Relaxed structures: BaZrP2O8

In BaZrP2O8, one O atom in 32 (site 2 of 3) was replaced by S or Cl. All runs used one cell of 48 atoms, in which the atoms and the lattice relaxed.

BaZrP2O8 (C2/m), relaxed in r2SCAN+rVV10:
{"group": "C2/m", "cell": {"a": 8.43, "b": 5.33, "c": 7.874, "beta": 93.97}, "sites": [["Ba", "2a", 0, 0, 0], ["O", "4i", 0.1867, 0.5, 0.1013], ["O", "4i", 0.2346, 0, 0.5783], ["O", "8j", 0.0281, 0.2644, 0.3069], ["P", "4i", 0.1314, 0.5, 0.2797], ["Zr", "2c", 0, 0, 0.5]]}

BaZrP2O8 (C2/m), relaxed in HISS:
{"group": "C2/m", "cell": {"a": 8.626, "b": 5.3, "c": 7.891, "beta": 92.77}, "sites": [["Ba", "2a", 0, 0, 0], ["O", "4i", 0.1881, 0.5, 0.098], ["O", "4i", 0.2229, 0, 0.592], ["O", "8j", 0.0422, 0.2646, 0.3116], ["P", "4i", 0.1407, 0.5, 0.2782], ["Zr", "2c", 0, 0, 0.5]]}

S substituting for O (site 2 of 3) in BaZrP2O8 (C2/m), 1 in 32, relaxed in HSE06:
48
Lattice="-0.4494 5.3283 7.9598 -0.4494 -5.3283 7.9598 8.7687 -5.3283 0.0026" pbc="T T T"
O 4.7 -4.074 2.436
O 4.627 -1.255 2.479
O 0.209 -1.425 2.623
O 0.209 1.425 2.623
O 2.298 -2.684 3.183
O 6.623 -5.328 3.378
Zr 4.183 -2.706 3.921
Zr 8.527 -5.328 4.055
O 6.062 -2.685 4.684
O 1.686 0 4.745
O 3.687 -4.079 5.414
O 3.744 -1.258 5.379
O 8.066 -6.744 5.528
O 8.066 -3.913 5.528
P 7.178 -7.997 5.734
P 2.825 -5.328 5.713
P 7.178 -2.66 5.734
P 2.901 0 5.664
O 6.656 -7.983 7.151
O 2.419 -5.328 7.164
O 6.656 -2.674 7.151
S 2.412 0 7.604
Ba 3.946 -7.872 7.934
Ba 3.946 -2.784 7.934
Ba -0.377 -5.328 8.01
Ba 7.99 -5.328 7.975
O 5.412 -5.328 8.691
O 1.044 -2.851 8.747
O 1.044 2.851 8.747
O 5.779 0 8.835
P 5.023 -5.328 10.156
P 0.646 -2.697 10.189
P 5.149 0 10.195
P 0.646 2.697 10.189
O 4.177 -4.073 10.439
O -0.181 -1.405 10.433
O 4.251 -1.254 10.396
O -0.181 1.405 10.433
O 6.234 -5.328 11.088
O 1.848 -2.645 11.143
Zr 8.093 -5.328 11.928
Zr 3.734 -2.622 11.881
O 5.613 -2.643 12.644
O 1.189 0 12.706
O 3.295 -4.07 13.339
O 7.588 -6.728 13.419
O 7.588 -3.928 13.419
O 3.237 -1.249 13.374

S substituting for O (site 2 of 3) in BaZrP2O8 (C2/m), 1 in 32, relaxed in PBEsol:
48
Lattice="-0.4642 5.3358 7.859 -0.4642 -5.3358 7.859 8.6957 -5.3358 -0.0176" pbc="T T T"
O 4.613 -4.074 2.372
O 4.525 -1.262 2.42
O 0.159 -1.421 2.539
O 0.159 1.421 2.539
O 2.231 -2.69 3.198
O 6.533 -5.336 3.344
Zr 4.137 -2.711 3.875
Zr 8.455 -5.336 3.972
O 6.036 -2.688 4.58
O 1.703 0 4.632
O 3.685 -4.081 5.382
O 3.746 -1.267 5.352
O 8.041 -6.751 5.456
O 8.041 -3.921 5.456
P 2.884 0 5.615
P 7.137 -8.007 5.661
P 2.804 -5.336 5.655
P 7.137 -2.665 5.661
O 6.595 -7.978 7.08
O 2.343 -5.336 7.1
O 6.595 -2.694 7.08
S 2.34 0 7.543
Ba 3.874 -7.903 7.828
Ba 7.859 -5.336 7.841
Ba 3.874 -2.769 7.828
Ba -0.375 -5.336 7.908
O 5.305 -5.336 8.518
O 1.071 -2.864 8.604
O 1.071 2.864 8.604
O 5.702 0 8.67
P 4.914 -5.336 9.993
P 0.607 -2.701 10.037
P 5.058 0 10.034
P 0.607 2.701 10.037
O 4.149 -1.262 10.231
O 4.061 -4.073 10.279
O -0.237 -1.401 10.25
O -0.237 1.401 10.25
O 6.128 -5.336 10.94
O 1.767 -2.646 11.057
Zr 3.673 -2.625 11.735
Zr -0.695 0 11.761
O 5.572 -2.648 12.439
O 1.188 0 12.489
O 3.282 -4.069 13.211
O 3.221 -1.255 13.241
O 7.537 -6.728 13.257
O 7.537 -3.944 13.257

S substituting for O (site 2 of 3) in BaZrP2O8 (C2/m), 1 in 32, relaxed in r2SCAN:
48
Lattice="-0.4856 5.3442 7.9332 -0.4856 -5.3442 7.9332 8.6821 -5.3442 -0.0422" pbc="T T T"
O 4.58 -4.088 2.399
O 4.505 -1.257 2.447
O 0.138 -1.432 2.57
O 0.138 1.432 2.57
O 2.197 -2.687 3.244
O 6.494 -5.344 3.36
Zr 4.117 -2.714 3.906
Zr 8.427 -5.344 3.98
O 6.031 -2.684 4.597
O 1.706 0 4.643
O 3.68 -4.094 5.418
O 3.732 -1.26 5.383
O 8.017 -6.766 5.47
O 8.017 -3.922 5.47
P 2.871 0 5.631
P 7.129 -8.025 5.67
P 2.8 -5.344 5.679
P 7.129 -2.663 5.67
O 6.591 -8.013 7.084
O 2.322 -5.344 7.11
O 6.591 -2.675 7.084
S 2.301 0 7.548
Ba 3.851 -7.915 7.898
Ba 7.824 -5.344 7.891
Ba 3.851 -2.773 7.898
Ba -0.419 -5.344 7.972
O 5.261 -5.344 8.631
O 1.043 -2.87 8.73
O 1.043 2.87 8.73
O 5.63 0 8.774
P 4.868 -5.344 10.099
P 4.996 0 10.135
P 0.567 -2.709 10.151
P 0.567 2.709 10.151
O 4.094 -1.257 10.332
O 4.019 -4.087 10.38
O -0.269 -1.411 10.351
O -0.269 1.411 10.351
O 6.074 -5.344 11.042
O 1.712 -2.657 11.177
Zr 3.632 -2.631 11.839
Zr -0.716 0 11.866
O 5.546 -2.66 12.53
O 1.182 0 12.577
O 7.512 -6.748 13.338
O 3.246 -4.084 13.316
O 7.512 -3.941 13.338
O 3.194 -1.25 13.351

S substituting for O (site 2 of 3) in BaZrP2O8 (C2/m), 1 in 32, relaxed in r2SCAN+rVV10:
48
Lattice="-0.5147 5.3403 7.8843 -0.5147 -5.3403 7.8843 8.5619 -5.3403 -0.0811" pbc="T T T"
O 4.447 -4.084 2.357
O 4.374 -1.256 2.407
O 0.068 -1.431 2.522
O 0.068 1.431 2.522
O 6.341 -5.34 3.344
O 2.098 -2.679 3.279
Zr 8.292 -5.34 3.907
Zr 4.038 -2.71 3.875
O 5.974 -2.668 4.498
O 1.706 0 4.553
O 7.929 -6.762 5.405
O 3.663 -4.092 5.399
O 7.929 -3.919 5.405
O 3.702 -1.259 5.364
P 7.048 -8.027 5.593
P 2.771 -5.34 5.629
P 7.048 -2.654 5.593
P 2.832 0 5.586
O 6.489 -8.02 7.001
O 2.239 -5.34 7.04
O 6.489 -2.661 7.001
S 2.209 0 7.484
Ba 3.76 -7.923 7.838
Ba 7.648 -5.34 7.787
Ba 3.76 -2.758 7.838
Ba -0.454 -5.34 7.917
O 5.116 -5.34 8.554
O 1.017 -2.879 8.684
O 5.481 0 8.696
O 1.017 2.879 8.684
P 4.711 -5.34 10.018
P 0.488 -2.711 10.084
P 4.835 0 10.053
P 0.488 2.711 10.084
O 3.932 -1.257 10.241
O 3.86 -4.084 10.291
O -0.349 -1.408 10.25
O -0.349 1.408 10.25
O 5.904 -5.34 10.977
O 1.583 -2.661 11.163
Zr 3.523 -2.63 11.759
Zr -0.745 0 11.779
O 5.459 -2.672 12.382
O 1.175 0 12.425
O 7.413 -6.74 13.225
O 3.188 -4.081 13.248
O 7.413 -3.94 13.225
O 3.148 -1.249 13.283

S substituting for O (site 2 of 3) in BaZrP2O8 (C2/m), 1 in 32, relaxed in HISS:
48
Lattice="-0.4458 5.31 7.9236 -0.4458 -5.31 7.9236 8.7385 -5.31 0.0048" pbc="T T T"
O 4.684 -4.062 2.429
O 4.613 -1.249 2.477
O 0.213 -1.422 2.602
O 0.213 1.422 2.602
O 2.286 -2.672 3.173
O 6.599 -5.31 3.356
Zr 4.168 -2.697 3.911
Zr 8.501 -5.31 4.034
O 6.044 -2.675 4.674
O 1.685 0 4.725
O 3.672 -4.068 5.396
O 3.727 -1.252 5.362
O 8.04 -6.724 5.499
O 8.04 -3.897 5.499
P 2.889 0 5.646
P 7.16 -7.97 5.712
P 2.815 -5.31 5.691
P 7.16 -2.65 5.712
O 6.648 -7.953 7.122
O 2.406 -5.31 7.132
O 6.648 -2.667 7.122
S 2.395 0 7.572
Ba 3.927 -7.844 7.904
Ba 7.952 -5.31 7.941
Ba 3.927 -2.776 7.904
Ba -0.372 -5.31 7.968
O 5.372 -5.31 8.646
O 1.059 -2.844 8.71
O 1.059 2.844 8.71
O 5.752 0 8.794
P 5.003 -5.31 10.107
P 0.651 -2.689 10.14
P 5.129 0 10.148
P 0.651 2.689 10.14
O 4.168 -4.061 10.4
O -0.17 -1.403 10.377
O 4.238 -1.248 10.353
O -0.17 1.403 10.377
O 6.221 -5.31 11.017
O 1.84 -2.638 11.096
Zr 3.722 -2.613 11.835
Zr -0.667 0 11.865
O 5.598 -2.635 12.598
O 1.192 0 12.65
O 3.281 -4.058 13.286
O 3.226 -1.242 13.32
O 7.564 -6.706 13.355
O 7.564 -3.914 13.355

Cl substituting for O (site 2 of 3) in BaZrP2O8 (C2/m), 1 in 32, spin-polarized, relaxed in HSE06:
48
Lattice="-0.5431 5.2613 7.9907 -0.5431 -5.2613 7.9907 8.9414 -5.2613 -0.0914" pbc="T T T"
O 4.947 -4.002 2.164
O 4.653 -1.265 2.449
O 0.366 -1.387 2.568
O 2.351 -2.842 3.011
O 6.889 -5.261 3.085
Zr 4.224 -2.872 3.821
Zr -0.226 0 3.991
O 6.09 -2.813 4.658
O 1.733 0 4.728
O 3.812 -1.279 5.338
O 8.241 -6.652 5.364
O 8.241 -3.87 5.364
O 3.528 -4.008 5.485
O 7.949 -1.397 5.547
P 3.037 0 5.462
P 7.22 -7.771 5.683
P 7.22 -2.751 5.683
P 2.71 -5.261 5.852
O 6.715 -7.563 7.094
O 6.715 -2.96 7.094
O 2.459 -5.261 7.351
Cl 2.503 0 7.479
Ba 4.183 -7.646 7.916
Ba 4.183 -2.877 7.916
Ba -0.358 -5.261 8.045
Ba 8.079 -5.261 8.001
O 5.905 0 8.585
O 0.685 -2.437 8.723
O 0.685 2.437 8.723
O 5.482 -5.261 8.811
P 5.284 0 9.956
P 4.958 -5.261 10.248
P 0.497 -2.524 10.214
O 4.404 -1.259 10.155
P 0.497 2.524 10.214
O 4.11 -3.996 10.44
O -0.177 -3.874 10.558
O -0.443 -1.392 10.702
O -0.443 1.392 10.702
O 1.808 -2.419 11.002
O 6.101 -5.261 11.266
Zr 3.681 -2.389 11.812
Zr 7.964 -5.261 12.053
O 5.547 -2.448 12.648
O 0.854 0 13.053
O 3.269 -3.982 13.329
O 7.406 -3.864 13.537
O 2.985 -1.253 13.475

Cl substituting for O (site 2 of 3) in BaZrP2O8 (C2/m), 1 in 32, spin-polarized, relaxed in PBEsol:
48
Lattice="-0.4541 5.3582 7.8036 -0.4541 -5.3582 7.8036 8.7556 -5.3582 -0.0033" pbc="T T T"
O 4.672 -4.095 2.272
O 4.546 -1.264 2.447
O 0.241 -1.424 2.464
O 0.241 1.424 2.464
O 6.615 -5.358 3.212
O 2.256 -2.736 3.203
Zr 4.179 -2.796 3.844
Zr 8.504 -5.358 3.898
O 6.071 -2.744 4.577
O 1.74 0 4.599
O 8.121 -6.77 5.399
O 3.674 -4.105 5.401
O 8.121 -3.947 5.399
O 7.997 -1.408 5.441
O 3.781 -1.284 5.392
P 2.973 0 5.456
P 7.184 -7.998 5.648
P 7.184 -2.718 5.648
P 2.797 -5.358 5.681
O 6.642 -7.878 7.068
O 2.38 -5.358 7.144
O 6.642 -2.839 7.068
Cl 2.336 0 7.447
Ba 3.955 -7.827 7.809
Ba -0.323 -5.358 7.834
Ba 7.828 -5.358 7.825
Ba 3.955 -2.889 7.809
O 5.297 -5.358 8.478
O 1.166 -2.774 8.532
O 5.734 0 8.487
O 1.166 2.774 8.532
P 5.121 0 9.866
P 4.936 -5.358 9.97
P 0.662 -2.673 9.961
P 0.662 2.673 9.961
O 4.218 -1.264 10.076
O -0.219 -1.404 10.181
O -0.219 1.404 10.181
O 4.092 -4.094 10.251
O 6.176 -5.358 10.873
O 1.802 -2.622 11.006
Zr 3.725 -2.562 11.647
Zr 8.046 -5.358 11.708
O 5.617 -2.614 12.381
O 1.16 0 12.503
O 3.327 -4.074 13.195
O 7.543 -3.951 13.245
O 3.22 -1.254 13.205

Cl substituting for O (site 2 of 3) in BaZrP2O8 (C2/m), 1 in 32, spin-polarized, relaxed in r2SCAN:
48
Lattice="-0.5452 5.3125 7.9492 -0.5452 -5.3125 7.9492 8.7955 -5.3125 -0.1032" pbc="T T T"
O 4.756 -4.052 2.172
O 4.515 -1.264 2.408
O 0.251 -1.411 2.533
O 0.251 1.411 2.533
O 6.676 -5.313 3.131
O 2.229 -2.814 3.137
Zr 4.154 -2.847 3.825
Zr -0.256 0 3.975
O 6.062 -2.794 4.574
O 1.753 0 4.623
O 8.147 -6.714 5.373
O 8.147 -3.911 5.373
O 3.791 -1.28 5.381
P 3.003 0 5.447
O 3.562 -4.059 5.475
O 7.928 -1.411 5.481
P 7.155 -7.881 5.643
P 7.155 -2.744 5.643
P 2.714 -5.313 5.786
O 6.614 -7.725 7.05
O 6.614 -2.9 7.05
O 2.353 -5.313 7.263
Cl 2.362 0 7.451
Ba 4.02 -7.762 7.882
Ba 7.906 -5.313 7.918
Ba 4.02 -2.863 7.882
Ba -0.382 -5.313 8
O 5.73 0 8.564
O 5.351 -5.313 8.726
O 0.807 -2.558 8.692
O 0.807 2.558 8.692
P 5.095 0 9.931
O 4.211 -1.261 10.121
P 4.823 -5.313 10.162
P 0.465 -2.584 10.16
P 0.465 2.584 10.16
O 3.97 -4.049 10.358
O -0.478 -1.4 10.526
O -0.478 1.4 10.526
O 1.684 -2.498 11.086
O 5.956 -5.313 11.197
Zr 3.609 -2.466 11.774
Zr 7.856 -5.313 11.917
O 5.517 -2.519 12.523
O 0.933 0 12.825
O 3.246 -4.033 13.33
O 7.383 -3.902 13.43
O 3.016 -1.253 13.424

Cl substituting for O (site 2 of 3) in BaZrP2O8 (C2/m), 1 in 32, spin-polarized, relaxed in r2SCAN+rVV10:
48
Lattice="-0.5478 5.3319 7.8959 -0.5478 -5.3319 7.8959 8.6064 -5.3319 -0.1183" pbc="T T T"
O 4.539 -4.072 2.166
O 4.349 -1.262 2.385
O 0.149 -1.421 2.486
O 0.149 1.421 2.486
O 6.433 -5.332 3.163
O 2.096 -2.774 3.254
Zr 8.327 -5.332 3.824
Zr 4.059 -2.83 3.822
O 5.997 -2.759 4.477
O 1.75 0 4.521
O 8.013 -6.734 5.349
O 8.013 -3.929 5.349
O 7.867 -1.413 5.401
O 3.744 -1.279 5.393
P 2.951 0 5.416
O 3.573 -4.081 5.468
P 7.055 -7.941 5.58
P 7.055 -2.722 5.58
P 2.701 -5.332 5.714
O 6.487 -7.831 6.982
O 6.487 -2.833 6.982
O 2.226 -5.332 7.156
Cl 2.227 0 7.388
Ba 3.829 -7.811 7.845
Ba 7.661 -5.332 7.811
Ba 3.829 -2.853 7.845
Ba -0.434 -5.332 7.937
O 5.526 0 8.524
O 5.162 -5.332 8.633
O 0.917 -2.651 8.672
O 0.917 2.651 8.672
P 4.878 0 9.883
P 4.653 -5.332 10.076
P 0.434 -2.625 10.102
O 3.991 -1.26 10.062
P 0.434 2.625 10.102
O 3.801 -4.07 10.281
O -0.498 -1.402 10.358
O -0.498 1.402 10.358
O 5.792 -5.332 11.105
O 1.549 -2.558 11.149
Zr 3.511 -2.502 11.718
Zr 7.715 -5.332 11.766
O 5.449 -2.573 12.373
O 1.012 0 12.584
O 3.196 -4.053 13.289
O 7.319 -3.919 13.297
O 3.025 -1.251 13.364

Cl substituting for O (site 2 of 3) in BaZrP2O8 (C2/m), 1 in 32, spin-polarized, relaxed in HISS:
48
Lattice="-0.5408 5.2335 7.9579 -0.5408 -5.2335 7.9579 8.9334 -5.2335 -0.0891" pbc="T T T"
O 4.958 -3.981 2.15
O 4.655 -1.259 2.452
O 0.383 -1.382 2.554
O 6.899 -5.233 3.045
O 2.354 -2.839 2.978
Zr 4.219 -2.869 3.806
Zr -0.217 0 3.971
O 6.078 -2.808 4.654
O 1.731 0 4.722
O 8.227 -6.618 5.34
O 8.227 -3.849 5.34
O 3.802 -1.272 5.306
P 3.033 0 5.443
O 3.507 -3.987 5.468
O 7.929 -1.393 5.526
P 7.209 -7.725 5.666
P 7.209 -2.742 5.666
P 2.698 -5.233 5.845
O 6.714 -7.516 7.07
O 6.714 -2.95 7.07
O 2.466 -5.233 7.338
Cl 2.516 0 7.445
Ba 4.194 -7.609 7.883
Ba 4.194 -2.858 7.883
Ba -0.348 -5.233 8.009
Ba 8.077 -5.233 7.976
O 5.896 0 8.533
O 0.673 -2.412 8.683
O 0.673 2.412 8.683
O 5.471 -5.233 8.781
P 5.291 0 9.903
O 4.417 -1.252 10.108
P 4.955 -5.233 10.212
P 0.503 -2.505 10.167
P 0.503 2.505 10.167
O 4.114 -3.975 10.41
O -0.158 -3.851 10.512
O -0.432 -1.386 10.666
O -0.432 1.386 10.666
O 1.814 -2.395 10.936
O 6.099 -5.233 11.215
Zr 3.678 -2.364 11.764
Zr 7.955 -5.233 12.012
O 5.537 -2.425 12.612
O 0.84 0 13.035
O 3.261 -3.961 13.264
O 2.966 -1.246 13.426
O 7.388 -3.84 13.483
